Relaxed structures: ScSnSbTe4

In ScSnSbTe4, every Sc atom was replaced by Al, Ga, Lu or Bi. Each began in the structure of ScSnSbTe4, and the atoms and the lattice relaxed within its symmetry.

ScSnSbTe4 (R3m), relaxed in r2SCAN+rVV10 (our DFT code):
{"group": "R3m", "cell": {"a": 4.27, "c": 41.665}, "sites": [["Sb", "3a", 0, 0, 0.4273], ["Sc", "3a", 0, 0, 0.5741], ["Sn", "3a", 0, 0, 0.0001], ["Te", "3a", 0, 0, 0.1335], ["Te", "3a", 0, 0, 0.2833], ["Te", "3a", 0, 0, 0.7101], ["Te", "3a", 0, 0, 0.8715]]}

ScSnSbTe4 (R3m), relaxed in rVV10 (our DFT code):
{"group": "R3m", "cell": {"a": 4.345, "c": 41.965}, "sites": [["Sb", "3a", 0, 0, 0.4291], ["Sc", "3a", 0, 0, 0.5731], ["Sn", "3a", 0, 0, 0.0001], ["Te", "3a", 0, 0, 0.1356], ["Te", "3a", 0, 0, 0.2815], ["Te", "3a", 0, 0, 0.7103], ["Te", "3a", 0, 0, 0.8703]]}

ScSnSbTe4 (R3m), relaxed in rev-vdW-DF2 (VASP):
{"group": "R3m", "cell": {"a": 4.279, "c": 41.562}, "sites": [["Sb", "3a", 0, 0, 0.5716], ["Sc", "3a", 0, 0, 0.4266], ["Sn", "3a", 0, 0, 0], ["Te", "3a", 0, 0, 0.1298], ["Te", "3a", 0, 0, 0.2894], ["Te", "3a", 0, 0, 0.7179], ["Te", "3a", 0, 0, 0.8647]]}

ScSnSbTe4 (R3m), relaxed in optPBE-vdW (VASP):
{"group": "R3m", "cell": {"a": 4.335, "c": 42.309}, "sites": [["Sb", "3a", 0, 0, 0.4276], ["Sc", "3a", 0, 0, 0.574], ["Sn", "3a", 0, 0, 0.9999], ["Te", "3a", 0, 0, 0.1339], ["Te", "3a", 0, 0, 0.2825], ["Te", "3a", 0, 0, 0.7102], ["Te", "3a", 0, 0, 0.8718]]}

AlSnSbTe4 (R3m), relaxed in rVV10 (our DFT code):
{"group": "R3m", "cell": {"a": 4.304, "c": 41.552}, "sites": [["Al", "3a", 0, 0, 0.5726], ["Sb", "3a", 0, 0, 0.4285], ["Sn", "3a", 0, 0, 0.998], ["Te", "3a", 0, 0, 0.1365], ["Te", "3a", 0, 0, 0.2811], ["Te", "3a", 0, 0, 0.7102], ["Te", "3a", 0, 0, 0.8731]]}

AlSnSbTe4 (R3m), relaxed in optPBE-vdW (VASP):
{"group": "R3m", "cell": {"a": 4.282, "c": 42.257}, "sites": [["Al", "3a", 0, 0, 0.5741], ["Sb", "3a", 0, 0, 0.4266], ["Sn", "3a", 0, 0, 0.9979], ["Te", "3a", 0, 0, 0.134], ["Te", "3a", 0, 0, 0.2822], ["Te", "3a", 0, 0, 0.7099], ["Te", "3a", 0, 0, 0.8753]]}

GaSnSbTe4 (R3m), relaxed in rVV10 (our DFT code):
{"group": "R3m", "cell": {"a": 4.347, "c": 40.993}, "sites": [["Ga", "3a", 0, 0, 0.4302], ["Sb", "3a", 0, 0, 0.5717], ["Sn", "3a", 0, 0, 0.0032], ["Te", "3a", 0, 0, 0.1293], ["Te", "3a", 0, 0, 0.2882], ["Te", "3a", 0, 0, 0.7148], ["Te", "3a", 0, 0, 0.8626]]}

GaSnSbTe4 (R3m), relaxed in optPBE-vdW (VASP):
{"group": "R3m", "cell": {"a": 4.321, "c": 41.607}, "sites": [["Ga", "3a", 0, 0, 0.4286], ["Sb", "3a", 0, 0, 0.5731], ["Sn", "3a", 0, 0, 0.0031], ["Te", "3a", 0, 0, 0.1273], ["Te", "3a", 0, 0, 0.2888], ["Te", "3a", 0, 0, 0.7145], ["Te", "3a", 0, 0, 0.8647]]}

LuSnSbTe4 (R3m), relaxed in rVV10 (our DFT code):
{"group": "R3m", "cell": {"a": 4.401, "c": 42.25}, "sites": [["Lu", "3a", 0, 0, 0.5732], ["Sb", "3a", 0, 0, 0.4286], ["Sn", "3a", 0, 0, 0.0014], ["Te", "3a", 0, 0, 0.1342], ["Te", "3a", 0, 0, 0.2835], ["Te", "3a", 0, 0, 0.7108], ["Te", "3a", 0, 0, 0.8684]]}

LuSnSbTe4 (R3m), relaxed in optPBE-vdW (VASP):
{"group": "R3m", "cell": {"a": 4.392, "c": 42.627}, "sites": [["Lu", "3a", 0, 0, 0.426], ["Sb", "3a", 0, 0, 0.5729], ["Sn", "3a", 0, 0, 0.9987], ["Te", "3a", 0, 0, 0.13], ["Te", "3a", 0, 0, 0.2894], ["Te", "3a", 0, 0, 0.7155], ["Te", "3a", 0, 0, 0.8675]]}

BiSnSbTe4 (R3m), relaxed in r2SCAN+rVV10 (our DFT code):
{"group": "R3m", "cell": {"a": 4.376, "c": 42.12}, "sites": [["Bi", "3a", 0, 0, 0.4257], ["Sb", "3a", 0, 0, 0.5748], ["Sn", "3a", 0, 0, 0.9988], ["Te", "3a", 0, 0, 0.1332], ["Te", "3a", 0, 0, 0.2881], ["Te", "3a", 0, 0, 0.7101], ["Te", "3a", 0, 0, 0.8693]]}

BiSnSbTe4 (R3m), relaxed in optPBE-vdW (VASP):
{"group": "R3m", "cell": {"a": 4.458, "c": 42.672}, "sites": [["Bi", "3a", 0, 0, 0.4261], ["Sb", "3a", 0, 0, 0.5744], ["Sn", "3a", 0, 0, 0.9989], ["Te", "3a", 0, 0, 0.1334], ["Te", "3a", 0, 0, 0.2878], ["Te", "3a", 0, 0, 0.7106], ["Te", "3a", 0, 0, 0.8689]]}

AlSnSbTe4 (R3m), held on the lattice of ScSnSbTe4, relaxed in r2SCAN+rVV10 (our DFT code):
{"group": "R3m", "cell": {"a": 4.27, "c": 41.72}, "sites": [["Al", "3a", 0, 0, 0.5751], ["Sb", "3a", 0, 0, 0.4253], ["Sn", "3a", 0, 0, 0.998], ["Te", "3a", 0, 0, 0.1321], ["Te", "3a", 0, 0, 0.2836], ["Te", "3a", 0, 0, 0.7092], ["Te", "3a", 0, 0, 0.8769]]}

AlSnSbTe4 (R3m), held on the lattice of ScSnSbTe4, relaxed in rVV10 (our DFT code):
{"group": "R3m", "cell": {"a": 4.345, "c": 42.002}, "sites": [["Al", "3a", 0, 0, 0.4268], ["Sb", "3a", 0, 0, 0.5724], ["Sn", "3a", 0, 0, 0.002], ["Te", "3a", 0, 0, 0.1256], ["Te", "3a", 0, 0, 0.29], ["Te", "3a", 0, 0, 0.7181], ["Te", "3a", 0, 0, 0.8651]]}

AlSnSbTe4 (R3m), held on the lattice of ScSnSbTe4, relaxed in optPBE-vdW (VASP):
{"group": "R3m", "cell": {"a": 4.335, "c": 42.368}, "sites": [["Al", "3a", 0, 0, 0.5746], ["Sb", "3a", 0, 0, 0.4258], ["Sn", "3a", 0, 0, 0.998], ["Te", "3a", 0, 0, 0.1326], ["Te", "3a", 0, 0, 0.283], ["Te", "3a", 0, 0, 0.7096], ["Te", "3a", 0, 0, 0.8765]]}
